Relaxed structures: Ga4SiO8

Films of Ga4SiO8 were cut with (001) or (110) faces. Each has the bulk's composition, and bare surfaces. Indices refer to the conventional cell of the ordered crystal (C2/m). The in-plane lattice was held at the bulk's, and all atoms relaxed.

Ga4SiO8 (C2/m), relaxed in r2SCAN+D4:
{"group": "C2/m", "cell": {"a": 12.229, "b": 2.938, "c": 9.294, "beta": 126.22}, "sites": [["Ga", "4i", 0.0399, 0.5, 0.7239], ["Ga", "4i", 0.2434, 0, 0.6428], ["O", "4i", 0.0568, 0.5, 0.9335], ["O", "4i", 0.1165, 0, 0.7039], ["O", "4i", 0.1451, 0.5, 0.4629], ["O", "4i", 0.1517, 0, 0.2075], ["Si", "2a", 0, 0, 0]]}

The (001) surface of Ga4SiO8 (C2/m), 15.1 Å film, relaxed in r2SCAN+D4:
26
Lattice="2.9374 0 0 -1.4687 6.115 0 0 0 27.5203" pbc="T T F"
O 1.469 5.49 6.553
O 0 2.758 7.291
Ga 1.469 3.94 7.475
Ga 0 0.844 7.605
O 1.469 0.652 8.708
O 1.469 4.647 9.272
Si 0 5.565 10.01
O 0 0.385 10.661
O 0 4.626 11.455
Ga 0 1.361 12.189
O 1.469 2.392 12.315
Ga 1.469 4.299 12.633
O 0 0.041 13.503
O 0 4.066 14.018
Ga 0 5.922 14.888
O 1.469 1.714 15.205
Ga 0 2.746 15.331
O 1.469 5.595 16.065
O 0 3.722 16.859
Si 1.469 4.657 17.511
O 0 5.575 18.248
O 1.469 3.455 18.813
Ga 0 3.263 19.915
Ga 1.469 0.167 20.045
O 0 1.349 20.23
O 0 4.732 20.967

The (110) surface of Ga4SiO8 (C2/m), 8.5 Å film, relaxed in HSE06:
39
Lattice="6.3337 0.0089 0 -0.9886 7.6127 0 0 0 21.2695" pbc="T T F"
O 5.099 4.007 6.817
O 1.245 0.725 6.995
O 4.799 0.84 6.998
Ga 0.029 5.159 7.383
O 1.653 6.03 7.523
Ga 3.03 0.738 7.591
Si 6.182 0.443 7.746
O 2.662 2.569 8.113
O 5.241 6.481 8.225
Ga 4.319 3.44 8.376
O -0.009 4.161 9.044
O -0.016 1.242 9.231
Ga 1.177 2.716 9.215
Ga 2.316 6.082 9.232
O 3.856 0.225 9.381
O 3.644 4.843 9.577
Ga 5.453 5.773 10.028
O 4.403 2.504 10.193
O 0.876 6.342 10.378
Si 4.96 0.963 10.635
O 1.722 3.188 10.892
O 4.528 7.034 11.077
Ga 3.479 3.766 11.242
O 5.288 4.696 11.693
O 6.064 1.701 11.889
O 3.602 0.675 12.039
Ga 0.282 3.448 12.038
Ga 1.421 6.813 12.055
O 2.607 5.369 12.226
Ga 4.613 6.098 12.894
O 3.691 3.057 13.045
O -0.064 6.96 13.156
Si 3.738 1.483 13.523
Ga 0.556 1.179 13.678
O 0.945 3.499 13.747
Ga 2.569 4.371 13.887
O 5.121 1.086 14.271
O 2.342 1.192 14.274
O 3.833 5.531 14.453

The (110) surface of Ga4SiO8 (C2/m), 8.5 Å film, relaxed in PBEsol:
39
Lattice="6.3315 0 0 -0.9991 7.6405 0 0 0 21.2695" pbc="T T F"
O 5.107 4.013 6.791
O 1.215 0.74 6.963
O 4.773 0.865 6.986
Ga 0.024 5.195 7.385
O 1.65 6.105 7.516
Ga 3 0.705 7.588
Si 6.157 0.443 7.743
O 2.656 2.568 8.081
O 5.201 6.494 8.217
Ga 4.332 3.421 8.358
O 0.002 4.185 9.043
O -0.013 1.24 9.243
Ga 1.185 2.722 9.204
Ga 2.313 6.096 9.242
O 3.865 0.218 9.381
O 3.639 4.844 9.569
Ga 5.434 5.787 10.029
O 4.404 2.513 10.18
O 0.859 6.382 10.373
Si 4.957 0.959 10.635
O 1.725 3.177 10.896
O 4.511 7.046 11.09
Ga 3.481 3.772 11.241
O 5.276 4.715 11.701
O 6.049 1.7 11.889
O 3.595 0.678 12.026
Ga 0.27 3.463 12.027
Ga 1.398 6.837 12.066
O 2.581 5.374 12.227
Ga 4.583 6.138 12.912
O 3.714 3.065 13.052
O -0.073 6.991 13.188
Si 3.758 1.476 13.527
Ga 0.582 1.213 13.682
O 0.934 3.454 13.754
Ga 2.56 4.364 13.884
O 5.141 1.053 14.283
O 2.368 1.179 14.306
O 3.808 5.546 14.479

The (110) surface of Ga4SiO8 (C2/m), 8.5 Å film, relaxed in r2SCAN:
39
Lattice="6.3199 0.0103 0 -0.9848 7.6199 0 0 0 21.2695" pbc="T T F"
O 5.093 4.008 6.809
O 1.238 0.728 6.98
O 4.785 0.855 6.998
Ga 0.034 5.164 7.381
O 1.656 6.049 7.52
Ga 3.017 0.731 7.592
Si 6.168 0.446 7.743
O 2.657 2.574 8.102
O 5.224 6.488 8.22
Ga 4.318 3.433 8.373
O -0.003 4.167 9.047
O -0.009 1.238 9.233
Ga 1.181 2.718 9.215
Ga 2.314 6.087 9.234
O 3.845 0.227 9.382
O 3.639 4.845 9.575
Ga 5.437 5.776 10.025
O 4.397 2.509 10.192
O 0.868 6.356 10.374
Si 4.95 0.965 10.635
O 1.726 3.183 10.896
O 4.518 7.04 11.077
Ga 3.477 3.773 11.245
O 5.276 4.704 11.695
O 6.054 1.703 11.888
O 3.588 0.681 12.037
Ga 0.281 3.452 12.035
Ga 1.414 6.822 12.055
O 2.597 5.372 12.223
Ga 4.596 6.117 12.896
O 3.691 3.061 13.05
O -0.062 6.966 13.167
Si 3.731 1.484 13.527
Ga 0.562 1.188 13.678
O 0.938 3.49 13.75
Ga 2.561 4.376 13.888
O 5.114 1.075 14.271
O 2.341 1.191 14.289
O 3.821 5.542 14.46

The (110) surface of Ga4SiO8 (C2/m), 8.5 Å film, relaxed in r2SCAN+D4:
39
Lattice="6.2889 0.0172 0 -0.9716 7.6035 0 0 0 21.2695" pbc="T T F"
O 5.071 4.001 6.803
O 1.247 0.728 6.987
O 4.773 0.877 7.002
Ga 0.044 5.144 7.373
O 1.665 6.011 7.508
Ga 3.014 0.757 7.599
Si 6.148 0.452 7.75
O 2.645 2.588 8.108
O 5.204 6.478 8.216
Ga 4.309 3.437 8.376
O -0.01 4.152 9.047
O 0.003 1.229 9.244
Ga 1.179 2.715 9.229
Ga 2.308 6.078 9.22
O 3.822 0.234 9.376
O 3.627 4.841 9.577
Ga 5.413 5.767 10.02
O 4.38 2.509 10.194
O 0.871 6.341 10.364
Si 4.926 0.968 10.635
O 1.721 3.182 10.905
O 4.501 7.031 11.075
Ga 3.468 3.774 11.249
O 5.254 4.699 11.692
O 6.031 1.702 11.894
O 3.561 0.691 12.026
Ga 0.284 3.446 12.05
Ga 1.413 6.808 12.041
O 2.602 5.371 12.223
Ga 4.572 6.103 12.894
O 3.677 3.062 13.054
O -0.053 6.935 13.161
Si 3.705 1.485 13.519
Ga 0.549 1.163 13.67
O 0.927 3.512 13.762
Ga 2.548 4.379 13.897
O 5.08 1.06 14.268
O 2.317 1.192 14.283
O 3.81 5.539 14.466
